Relaxed structures: TiMnRhGe

In TiMnRhGe, every Ge atom was replaced by Si, Sn or Pb. Each began in the structure of TiMnRhGe, and the atoms and the lattice relaxed within its symmetry.

TiMnRhGe (F-43m), relaxed in optB88-vdW (VASP):
{"group": "F-43m", "cell": {"a": 5.991}, "sites": [["Ge", "4b", 0, 0, 0.5], ["Mn", "4c", 0.25, 0.25, 0.25], ["Rh", "4d", 0.25, 0.25, 0.75], ["Ti", "4a", 0, 0, 0]]}

TiMnRhGe (F-43m), relaxed in vdW-DF3-opt2 (Quantum ESPRESSO):
{"group": "F-43m", "cell": {"a": 5.93}, "sites": [["Ge", "4b", 0, 0, 0.5], ["Mn", "4c", 0.25, 0.25, 0.25], ["Rh", "4d", 0.25, 0.25, 0.75], ["Ti", "4a", 0, 0, 0]]}

TiMnRhGe (F-43m), relaxed in SCAN (VASP):
{"group": "F-43m", "cell": {"a": 5.924}, "sites": [["Ge", "4b", 0, 0, 0.5], ["Mn", "4c", 0.25, 0.25, 0.25], ["Rh", "4d", 0.25, 0.25, 0.75], ["Ti", "4a", 0, 0, 0]]}

TiMnRhGe (F-43m), relaxed in LDA (SIESTA):
{"group": "F-43m", "cell": {"a": 5.882}, "sites": [["Ge", "4b", 0, 0, 0.5], ["Mn", "4c", 0.25, 0.25, 0.25], ["Rh", "4d", 0.25, 0.25, 0.75], ["Ti", "4a", 0, 0, 0]]}

TiMnRhSi (F-43m), relaxed in PBEsol (our DFT code):
{"group": "F-43m", "cell": {"a": 5.829}, "sites": [["Mn", "4d", 0.25, 0.25, 0.75], ["Rh", "4c", 0.25, 0.25, 0.25], ["Si", "4b", 0, 0, 0.5], ["Ti", "4a", 0, 0, 0]]}

TiMnRhSi (F-43m), relaxed in optB88-vdW (VASP):
{"group": "F-43m", "cell": {"a": 5.895}, "sites": [["Mn", "4c", 0.25, 0.25, 0.25], ["Rh", "4d", 0.25, 0.25, 0.75], ["Si", "4b", 0, 0, 0.5], ["Ti", "4a", 0, 0, 0]]}

TiMnRhSi (F-43m), relaxed in SCAN (VASP):
{"group": "F-43m", "cell": {"a": 5.836}, "sites": [["Mn", "4d", 0.25, 0.25, 0.75], ["Rh", "4c", 0.25, 0.25, 0.25], ["Si", "4b", 0, 0, 0.5], ["Ti", "4a", 0, 0, 0]]}

TiMnRhSi (F-43m), relaxed in HSE06 (our DFT code):
{"group": "F-43m", "cell": {"a": 5.842}, "sites": [["Mn", "4c", 0.25, 0.25, 0.25], ["Rh", "4d", 0.25, 0.25, 0.75], ["Si", "4b", 0, 0, 0.5], ["Ti", "4a", 0, 0, 0]]}

TiMnRhSi (F-43m), relaxed in HISS (our DFT code):
{"group": "F-43m", "cell": {"a": 5.828}, "sites": [["Mn", "4c", 0.25, 0.25, 0.25], ["Rh", "4d", 0.25, 0.25, 0.75], ["Si", "4b", 0, 0, 0.5], ["Ti", "4a", 0, 0, 0]]}

TiMnRhSn (F-43m), relaxed in optB88-vdW (VASP):
{"group": "F-43m", "cell": {"a": 6.207}, "sites": [["Mn", "4d", 0.25, 0.25, 0.75], ["Rh", "4c", 0.25, 0.25, 0.25], ["Sn", "4b", 0, 0, 0.5], ["Ti", "4a", 0, 0, 0]]}

TiMnRhSn (F-43m), relaxed in SCAN (VASP):
{"group": "F-43m", "cell": {"a": 6.15}, "sites": [["Mn", "4c", 0.25, 0.25, 0.25], ["Rh", "4d", 0.25, 0.25, 0.75], ["Sn", "4b", 0, 0, 0.5], ["Ti", "4a", 0, 0, 0]]}

TiMnRhSn (F-43m), relaxed in HSE06 (our DFT code):
{"group": "F-43m", "cell": {"a": 6.159}, "sites": [["Mn", "4d", 0.25, 0.25, 0.75], ["Rh", "4c", 0.25, 0.25, 0.25], ["Sn", "4b", 0, 0, 0.5], ["Ti", "4a", 0, 0, 0]]}

TiMnRhSn (F-43m), relaxed in HISS (our DFT code):
{"group": "F-43m", "cell": {"a": 6.146}, "sites": [["Mn", "4c", 0.25, 0.25, 0.25], ["Rh", "4d", 0.25, 0.25, 0.75], ["Sn", "4b", 0, 0, 0.5], ["Ti", "4a", 0, 0, 0]]}

TiMnRhPb (F-43m), relaxed in PBEsol (our DFT code):
{"group": "F-43m", "cell": {"a": 6.229}, "sites": [["Mn", "4d", 0.25, 0.25, 0.75], ["Pb", "4b", 0, 0, 0.5], ["Rh", "4c", 0.25, 0.25, 0.25], ["Ti", "4a", 0, 0, 0]]}

TiMnRhPb (F-43m), relaxed in optB88-vdW (VASP):
{"group": "F-43m", "cell": {"a": 6.302}, "sites": [["Mn", "4d", 0.25, 0.25, 0.75], ["Pb", "4b", 0, 0, 0.5], ["Rh", "4c", 0.25, 0.25, 0.25], ["Ti", "4a", 0, 0, 0]]}

TiMnRhPb (F-43m), relaxed in vdW-DF3-opt2 (Quantum ESPRESSO):
{"group": "F-43m", "cell": {"a": 6.255}, "sites": [["Mn", "4c", 0.25, 0.25, 0.25], ["Pb", "4b", 0, 0, 0.5], ["Rh", "4d", 0.25, 0.25, 0.75], ["Ti", "4a", 0, 0, 0]]}

TiMnRhPb (F-43m), relaxed in SCAN (VASP):
{"group": "F-43m", "cell": {"a": 6.238}, "sites": [["Mn", "4d", 0.25, 0.25, 0.75], ["Pb", "4b", 0, 0, 0.5], ["Rh", "4c", 0.25, 0.25, 0.25], ["Ti", "4a", 0, 0, 0]]}

TiMnRhPb (F-43m), relaxed in HSE06 (our DFT code):
{"group": "F-43m", "cell": {"a": 6.252}, "sites": [["Mn", "4d", 0.25, 0.25, 0.75], ["Pb", "4b", 0, 0, 0.5], ["Rh", "4c", 0.25, 0.25, 0.25], ["Ti", "4a", 0, 0, 0]]}

TiMnRhPb (F-43m), relaxed in HISS (our DFT code):
{"group": "F-43m", "cell": {"a": 6.242}, "sites": [["Mn", "4d", 0.25, 0.25, 0.75], ["Pb", "4b", 0, 0, 0.5], ["Rh", "4c", 0.25, 0.25, 0.25], ["Ti", "4a", 0, 0, 0]]}

TiMnRhPb (F-43m), relaxed in LDA (SIESTA):
{"group": "F-43m", "cell": {"a": 6.207}, "sites": [["Mn", "4c", 0.25, 0.25, 0.25], ["Pb", "4b", 0, 0, 0.5], ["Rh", "4d", 0.25, 0.25, 0.75], ["Ti", "4a", 0, 0, 0]]}

TiMnRhSn (F-43m), held on the lattice of TiMnRhGe, spin-polarized, relaxed in r2SCAN (our DFT code):
{"group": "F-43m", "cell": {"a": 5.942}, "sites": [["Mn", "4d", 0.25, 0.25, 0.75], ["Rh", "4c", 0.25, 0.25, 0.25], ["Sn", "4b", 0, 0, 0.5], ["Ti", "4a", 0, 0, 0]]}

TiMnRhSn (F-43m), held on the lattice of TiMnRhGe, spin-polarized, relaxed in PBEsol (our DFT code):
{"group": "F-43m", "cell": {"a": 5.911}, "sites": [["Mn", "4c", 0.25, 0.25, 0.25], ["Rh", "4d", 0.25, 0.25, 0.75], ["Sn", "4b", 0, 0, 0.5], ["Ti", "4a", 0, 0, 0]]}

TiMnRhSn (F-43m), held on the lattice of TiMnRhGe, spin-polarized, relaxed in optB88-vdW (VASP):
{"group": "F-43m", "cell": {"a": 5.991}, "sites": [["Mn", "4c", 0.25, 0.25, 0.25], ["Rh", "4d", 0.25, 0.25, 0.75], ["Sn", "4b", 0, 0, 0.5], ["Ti", "4a", 0, 0, 0]]}

TiMnRhSn (F-43m), held on the lattice of TiMnRhGe, spin-polarized, relaxed in SCAN (VASP):
{"group": "F-43m", "cell": {"a": 5.924}, "sites": [["Mn", "4c", 0.25, 0.25, 0.25], ["Rh", "4d", 0.25, 0.25, 0.75], ["Sn", "4b", 0, 0, 0.5], ["Ti", "4a", 0, 0, 0]]}
